Computed properties of Ta2AsSb (Imm2)

Ta2AsSb was built from Ta2AsP (Imm2; itself made from NbP by substitution) by replacing P by Sb.

How was it computed?
Structure relaxed by PBE in the program Quantum ESPRESSO.

Computing times, on virtual CPUs of a shared server
Method | k-points | One run
PBE (Quantum ESPRESSO) | 11×11×11 | 1.9 min on 6 CPUs
r2SCAN (VASP) | 11×11×11 | not given
One run is the wall time to compute the 4-atom cell from scratch, at fixed geometry with those k-points, plus any analysis of its bands, orbitals and charges, which differs between methods.

The density of states is a broadened average over interpolated bands, and can be 20% or more from the value at the Fermi level itself. The Fermi velocity is from interpolated bands, which at times puts it 10 to 20% too low.

Where are the atoms?
The crystal is orthorhombic, Imm2 (No. 44), with a = 3.574 Å, b = 3.601 Å, c = 12.131 Å. Its sites are Sb 2b (1/2, 0, 0.1663); As 2a (0, 0, 0.9185); Ta 2a (0, 0, 0.4894), 2b (0, 1/2, 0.2606).

What does the calculation predict?
Property | PBE
Formation energy (eV/atom) | −0.191
Volume per atom (Å³) | 19.52
Density of states at E_F (states/eV per atom) | 0.24
Mean Fermi velocity (10⁵ m/s) | 3.6

It has no band gap in PBE, and the states at the Fermi level are mainly Ta d. The machine-learned potential SevenNet-0 has no result, as it relaxes the crystal to another structure.